Relaxed structures: VMo4Ir5

Films of VMo4Ir5 with (110) faces were cut to different thicknesses. Each has the bulk's composition, and bare surfaces. The in-plane lattice was held at the bulk's, and all atoms relaxed.

VMo4Ir5 (P4/mmm), relaxed in PBEsol:
{"group": "P4/mmm", "cell": {"a": 2.732, "c": 19.193}, "sites": [["Ir", "1d", 0.5, 0.5, 0.5], ["Ir", "2h", 0.5, 0.5, 0.0954], ["Ir", "2h", 0.5, 0.5, 0.2975], ["Mo", "2g", 0, 0, 0.196], ["Mo", "2g", 0, 0, 0.3987], ["V", "1a", 0, 0, 0]]}

The (110) surface of VMo4Ir5 (P4/mmm), 3.9 Å film, relaxed in r2SCAN:
20
Lattice="19.2651 0 0 0 3.8844 0 0 0 14.9319" pbc="T T F"
V 0 1.942 6.298
Ir 1.468 0 6.558
Ir 5.598 0 6.629
Ir 9.633 0 6.616
Ir 13.667 0 6.629
Ir 17.798 0 6.558
Mo 3.59 1.942 6.684
Mo 7.62 1.942 6.671
Mo 11.645 1.942 6.671
Mo 15.675 1.942 6.684
Mo 3.59 0 8.248
Mo 15.675 0 8.248
Mo 7.62 0 8.261
Mo 11.645 0 8.261
Ir 5.598 1.942 8.303
Ir 9.633 1.942 8.316
Ir 13.667 1.942 8.303
Ir 1.468 1.942 8.374
Ir 17.798 1.942 8.374
V 0 0 8.634

The (110) surface of VMo4Ir5 (P4/mmm), 3.9 Å film, relaxed in PBEsol:
20
Lattice="19.1932 0 0 0 3.8637 0 0 0 14.9319" pbc="T T F"
V 0 1.932 6.288
Ir 1.467 0 6.566
Ir 5.568 0 6.637
Ir 9.597 0 6.622
Ir 13.625 0 6.637
Ir 17.726 0 6.566
Mo 3.566 1.932 6.678
Mo 7.589 1.932 6.67
Mo 11.605 1.932 6.67
Mo 15.628 1.932 6.678
Mo 3.566 0 8.253
Mo 7.589 0 8.262
Mo 11.605 0 8.262
Mo 15.628 0 8.253
Ir 5.568 1.932 8.295
Ir 9.597 1.932 8.309
Ir 13.625 1.932 8.295
Ir 1.467 1.932 8.366
Ir 17.726 1.932 8.366
V 0 0 8.644

The (110) surface of VMo4Ir5 (P4/mmm), 5.8 Å film, relaxed in r2SCAN:
30
Lattice="19.2651 0 0 0 3.8844 0 0 0 16.8637" pbc="T T F"
Mo 3.813 1.942 6.542
Mo 7.691 1.942 6.523
Mo 11.574 1.942 6.523
Mo 15.452 1.942 6.542
Ir 1.797 0 6.581
Ir 5.727 0 6.593
Ir 9.633 0 6.59
Ir 13.539 0 6.593
Ir 17.469 0 6.581
V 0 1.942 6.639
V 0 0 8.432
Mo 3.785 0 8.432
Mo 7.682 0 8.432
Mo 11.584 0 8.432
Mo 15.48 0 8.432
Ir 1.876 1.942 8.432
Ir 5.758 1.942 8.432
Ir 9.633 1.942 8.432
Ir 13.507 1.942 8.432
Ir 17.389 1.942 8.432
V 0 1.942 10.225
Ir 1.797 0 10.282
Ir 5.727 0 10.271
Ir 9.633 0 10.274
Ir 13.539 0 10.271
Ir 17.469 0 10.282
Mo 3.813 1.942 10.322
Mo 7.691 1.942 10.341
Mo 11.574 1.942 10.341
Mo 15.452 1.942 10.322

The (110) surface of VMo4Ir5 (P4/mmm), 5.8 Å film, relaxed in PBEsol:
30
Lattice="19.1932 0 0 0 3.8637 0 0 0 16.8637" pbc="T T F"
Mo 3.8 1.932 6.548
Mo 7.663 1.932 6.527
Mo 11.53 1.932 6.527
Mo 15.394 1.932 6.548
Ir 1.799 0 6.594
Ir 5.708 0 6.601
Ir 9.597 0 6.598
Ir 13.485 0 6.601
Ir 17.394 0 6.594
V 0 1.932 6.636
V 0 0 8.432
Mo 3.774 0 8.432
Mo 7.656 0 8.432
Mo 11.538 0 8.432
Mo 15.419 0 8.432
Ir 1.864 1.932 8.432
Ir 5.738 1.932 8.432
Ir 9.597 1.932 8.432
Ir 13.455 1.932 8.432
Ir 17.33 1.932 8.432
V 0 1.932 10.228
Ir 1.799 0 10.27
Ir 5.708 0 10.263
Ir 9.597 0 10.265
Ir 13.485 0 10.263
Ir 17.394 0 10.27
Mo 3.8 1.932 10.315
Mo 7.663 1.932 10.337
Mo 11.53 1.932 10.337
Mo 15.394 1.932 10.315

The (110) surface of VMo4Ir5 (P4/mmm), 7.7 Å film, relaxed in r2SCAN:
40
Lattice="19.2651 0 0 0 3.8844 0 0 0 18.7956" pbc="T T F"
Ir 1.682 0 6.567
Ir 5.717 0 6.582
Ir 9.633 0 6.575
Ir 13.548 0 6.582
Ir 17.583 0 6.567
Mo 3.811 1.942 6.565
Mo 7.679 1.942 6.58
Mo 11.586 1.942 6.58
Mo 15.454 1.942 6.565
V 0 1.942 6.662
Mo 3.765 0 8.298
Mo 7.677 0 8.336
Mo 11.588 0 8.336
Mo 15.5 0 8.298
Ir 1.848 1.942 8.431
Ir 5.724 1.942 8.43
Ir 9.633 1.942 8.419
Ir 13.541 1.942 8.43
Ir 17.417 1.942 8.431
V 0 0 8.515
V 0 1.942 10.28
Ir 1.848 0 10.364
Ir 5.724 0 10.366
Ir 9.633 0 10.377
Ir 13.541 0 10.366
Ir 17.417 0 10.364
Mo 3.765 1.942 10.498
Mo 7.677 1.942 10.46
Mo 11.588 1.942 10.46
Mo 15.5 1.942 10.498
V 0 0 12.134
Mo 3.811 0 12.23
Mo 7.679 0 12.215
Mo 11.586 0 12.215
Mo 15.454 0 12.23
Ir 1.682 1.942 12.229
Ir 5.717 1.942 12.214
Ir 9.633 1.942 12.221
Ir 13.548 1.942 12.214
Ir 17.583 1.942 12.229

The (110) surface of VMo4Ir5 (P4/mmm), 7.7 Å film, relaxed in PBEsol:
40
Lattice="19.1932 0 0 0 3.8637 0 0 0 18.7956" pbc="T T F"
Ir 1.703 0 6.587
Ir 5.7 0 6.596
Ir 9.597 0 6.588
Ir 13.493 0 6.596
Ir 17.491 0 6.587
Mo 3.791 1.932 6.581
Mo 7.653 1.932 6.589
Mo 11.541 1.932 6.589
Mo 15.402 1.932 6.581
V 0 1.932 6.671
Mo 3.757 0 8.319
Mo 15.436 0 8.319
Mo 7.65 0 8.35
Mo 11.543 0 8.35
Ir 1.841 1.932 8.438
Ir 5.708 1.932 8.435
Ir 9.597 1.932 8.425
Ir 13.486 1.932 8.435
Ir 17.352 1.932 8.438
V 0 0 8.505
V 0 1.932 10.291
Ir 1.841 0 10.358
Ir 5.708 0 10.361
Ir 9.597 0 10.37
Ir 13.486 0 10.361
Ir 17.352 0 10.358
Mo 7.65 1.932 10.445
Mo 11.543 1.932 10.445
Mo 3.757 1.932 10.477
Mo 15.436 1.932 10.477
V 0 0 12.124
Mo 3.791 0 12.215
Mo 7.653 0 12.207
Mo 11.541 0 12.207
Mo 15.402 0 12.215
Ir 1.703 1.932 12.209
Ir 5.7 1.932 12.2
Ir 9.597 1.932 12.207
Ir 13.493 1.932 12.2
Ir 17.491 1.932 12.209
